Relaxed structures: GdTlSe2

In GdTlSe2, one Tl atom in 7 was replaced by Mg or Hg. All runs used one cell of 28 atoms, in which the atoms and the lattice relaxed.

Mg substituting for Tl in GdTlSe2 (R-3m), 1 in 7, spin-polarized, relaxed in PBEsol:
{"group": "R3", "cell": {"a": 10.998, "c": 22.37}, "sites": [["Gd", "3a", 0, 0, 0.5011], ["Gd", "9b", 0.0458, 0.2369, 0.1676], ["Gd", "9b", 0.1377, 0.7108, 0.4975], ["Mg", "3a", 0, 0, 0.9728], ["Se", "3a", 0, 0, 0.238], ["Se", "3a", 0, 0, 0.7626], ["Se", "9b", 0.0435, 0.2247, 0.9082], ["Se", "9b", 0.0476, 0.2394, 0.4308], ["Se", "9b", 0.1419, 0.7156, 0.2369], ["Se", "9b", 0.1494, 0.7111, 0.7603], ["Tl", "9b", 0.0485, 0.2376, 0.6675], ["Tl", "9b", 0.1422, 0.713, 0.0015]]}

Mg substituting for Tl in GdTlSe2 (R-3m), 1 in 7, spin-polarized, relaxed in r2SCAN:
{"group": "R3", "cell": {"a": 11.092, "c": 23.215}, "sites": [["Gd", "3a", 0, 0, 0.4976], ["Gd", "9b", 0.0461, 0.805, 0.1683], ["Gd", "9b", 0.1439, 0.4301, 0.4981], ["Mg", "3a", 0, 0, 0.0388], ["Se", "3a", 0, 0, 0.2353], ["Se", "3a", 0, 0, 0.7619], ["Se", "9b", 0.0456, 0.8129, 0.9014], ["Se", "9b", 0.0481, 0.8091, 0.4297], ["Se", "9b", 0.1418, 0.4291, 0.2341], ["Se", "9b", 0.1506, 0.4388, 0.761], ["Tl", "9b", 0.0478, 0.8072, 0.6634], ["Tl", "9b", 0.1433, 0.4255, 0.9975]]}

Hg substituting for Tl in GdTlSe2 (R-3m), 1 in 7, spin-polarized, relaxed in PBEsol:
{"group": "R-3", "cell": {"a": 10.958, "c": 22.654}, "sites": [["Gd", "3b", 0, 0, 0.5], ["Gd", "18f", 0.048, 0.8098, 0.1679], ["Hg", "3a", 0, 0, 0], ["Se", "6c", 0, 0, 0.2384], ["Se", "18f", 0.0466, 0.8088, 0.43], ["Se", "18f", 0.0476, 0.8133, 0.903], ["Tl", "18f", 0.0511, 0.8071, 0.6665]]}

Hg substituting for Tl in GdTlSe2 (R-3m), 1 in 7, spin-polarized, relaxed in r2SCAN:
{"group": "R-3", "cell": {"a": 11.133, "c": 23.113}, "sites": [["Gd", "3b", 0, 0, 0.5], ["Gd", "18f", 0.0485, 0.8104, 0.1676], ["Hg", "3a", 0, 0, 0], ["Se", "6c", 0, 0, 0.2369], ["Se", "18f", 0.0468, 0.8089, 0.4312], ["Se", "18f", 0.0481, 0.8121, 0.9017], ["Tl", "18f", 0.0515, 0.8072, 0.6666]]}
